Relaxed structures from a DFT study of interstitial Ta in LiNbO3 (R3c)

They can include metastable forms and reference structures, such as a clean host or a free molecule. Learned potentials proposed many of the starting structures, and made any amorphous part.

A periodic cell (Li16Nb16O48Ta, charge +4, net moment 1 μB), relaxed in DD-RSH-CAM:
81
Lattice="-5.1376 -8.8986 0 -10.2753 0 0 -5.1376 -2.9662 -9.2559" pbc="T T T"
Li -5.166 -3.026 -9.18
Li -10.225 -2.983 -8.836
Nb -12.912 -10.476 -8.565
Nb -17.972 -10.454 -8.528
Nb -15.48 -5.98 -8.55
Nb -10.274 -5.972 -8.432
O -9.327 -10.694 -7.692
O -12.3 -8.904 -7.703
O -14.464 -7.289 -7.652
O -11.953 -6.186 -7.72
O -6.814 -6.228 -7.671
O -14.844 -4.481 -7.668
O -6.727 -2.823 -7.682
O -14.509 -10.665 -7.568
O -17.379 -8.916 -7.643
O -9.318 -7.308 -7.631
O -9.669 -4.46 -7.588
O -11.829 -2.822 -7.625
Li -10.358 -9.023 -7.209
Li -15.445 -8.964 -7.032
Li -12.879 -4.475 -7.039
Li -7.685 -4.494 -7.027
Nb -12.99 -7.455 -6.336
Nb -7.7 -7.529 -6.267
Nb -5.158 -3.044 -6.259
Nb -10.238 -2.951 -6.16
O -10.921 -10.388 -5.396
O -11.244 -7.634 -5.403
O -13.477 -5.95 -5.362
O -6.18 -4.309 -5.358
O -13.831 -3.254 -5.359
O -16.058 -10.373 -5.283
O -8.708 -8.785 -5.329
O -13.877 -8.733 -5.345
O -16.372 -7.695 -5.345
O -8.334 -5.967 -5.337
O -11.29 -4.305 -5.31
O -8.669 -3.22 -5.256
Li -15.406 -5.946 -4.708
Li -10.291 -5.949 -4.664
Li -12.889 -1.561 -4.708
Li -7.717 -1.526 -4.719
Nb -10.425 -8.812 -4.207
Nb -15.457 -8.91 -3.966
Nb -7.754 -4.662 -3.995
Nb -12.728 -4.489 -4.015
O -11.864 -9.195 -3.054
O -6.764 -9.104 -3.031
O -9.729 -7.528 -3.02
O -14.784 -7.365 -3.044
O -11.87 -5.784 -3.032
O -6.716 -5.819 -3.034
O -9.337 -4.775 -3.043
O -4.299 -4.56 -3.037
O -12.291 -2.991 -3.041
O -6.923 -3.036 -2.998
O -4.28 -1.457 -2.97
O -9.258 -1.326 -3.05
Li -12.821 -7.441 -2.409
Li -10.298 -3.086 -2.361
Li -7.806 -7.444 -2.342
Ta -5.133 -3.024 -2.253
Li -10.318 -8.899 -1.673
Nb -2.458 -1.441 -1.657
Nb -5.124 -6.152 -1.618
Nb -10.294 -5.974 -1.581
Nb -7.894 -1.496 -1.646
O -5.738 -4.411 -0.857
O -6.068 -1.775 -0.867
O -3.765 -2.842 -0.783
O -13.484 -8.922 -0.699
O -8.492 -8.845 -0.677
O -11.26 -7.361 -0.734
O -6.159 -7.307 -0.693
O -13.803 -6.22 -0.714
O -8.681 -6.191 -0.73
O -10.93 -4.472 -0.721
O -8.746 -2.839 -0.743
O -11.216 -1.768 -0.695
Li -12.892 -4.495 -0.113
Li -7.708 -4.513 -0.105

A periodic cell (Li16Nb16O48Ta, charge +1), relaxed in DD-RSH-CAM:
81
Lattice="-5.1376 -8.8986 0 -10.2753 0 0 -5.1376 -2.9662 -9.2559" pbc="T T T"
Nb -17.918 -10.371 -8.567
Nb -12.945 -10.275 -8.626
Nb -15.435 -5.996 -8.576
Nb -10.287 -5.932 -8.431
O -9.355 -10.53 -7.782
O -14.521 -10.617 -7.675
O -14.733 -4.458 -7.739
O -11.855 -2.772 -7.663
O -6.826 -2.796 -7.713
O -12.264 -8.864 -7.642
O -17.368 -8.841 -7.639
O -14.403 -7.244 -7.646
O -9.275 -7.234 -7.598
O -11.91 -6.14 -7.584
O -6.743 -6.148 -7.645
O -9.642 -4.411 -7.62
Li -10.289 -8.871 -7.018
Li -7.731 -4.454 -6.984
Li -12.801 -4.409 -6.99
Li -15.435 -8.934 -6.945
Nb -5.192 -2.956 -6.678
Nb -12.919 -7.397 -6.224
Nb -7.692 -7.449 -6.217
Nb -10.229 -2.951 -6.218
O -13.712 -3.074 -5.468
O -11.261 -4.248 -5.381
O -16.009 -10.327 -5.344
O -10.875 -10.338 -5.31
O -13.866 -8.702 -5.322
O -8.699 -8.7 -5.32
O -16.363 -7.662 -5.313
O -11.24 -7.632 -5.326
O -13.507 -5.899 -5.324
O -8.329 -5.889 -5.341
O -6.096 -4.333 -5.296
O -8.626 -3.183 -5.323
Li -12.873 -10.379 -4.704
Li -17.878 -10.3 -4.731
Li -10.34 -5.873 -4.694
Li -15.414 -6.075 -4.594
Ta -4.978 -3.047 -4.196
Nb -10.366 -8.807 -3.977
Nb -12.851 -4.33 -4.018
Nb -15.425 -8.931 -3.886
Nb -7.734 -4.57 -3.938
O -6.857 -2.97 -3.1
O -4.264 -1.449 -3.097
O -6.787 -9.178 -3.04
O -11.915 -9.11 -3.018
O -14.831 -7.405 -3.012
O -9.656 -7.404 -3.02
O -6.781 -5.801 -2.986
O -9.329 -4.658 -3.016
O -4.431 -4.669 -3.032
O -12.217 -2.919 -2.996
O -9.241 -1.327 -3.036
O -11.83 -5.767 -2.933
Li -12.889 -7.379 -2.333
Li -7.744 -7.449 -2.279
Li -10.252 -2.957 -2.342
Nb -10.417 -5.925 -1.7
Li -5.241 -3.037 -1.735
Nb -5.148 -5.934 -1.571
Nb -7.709 -1.48 -1.596
Nb -2.585 -1.516 -1.583
O -8.378 -8.897 -0.781
O -8.716 -2.802 -0.778
O -13.464 -8.892 -0.73
O -11.306 -7.246 -0.69
O -6.19 -7.245 -0.737
O -13.79 -6.159 -0.749
O -8.682 -6.196 -0.71
O -10.893 -4.409 -0.695
O -3.622 -2.796 -0.685
O -11.254 -1.717 -0.704
O -6.112 -1.746 -0.655
O -5.771 -4.446 -0.615
Li -15.445 -8.877 -0.279
Li -7.73 -4.467 -0.079
Li -2.603 -4.45 -0.051
Li -10.277 -8.9 -0.027
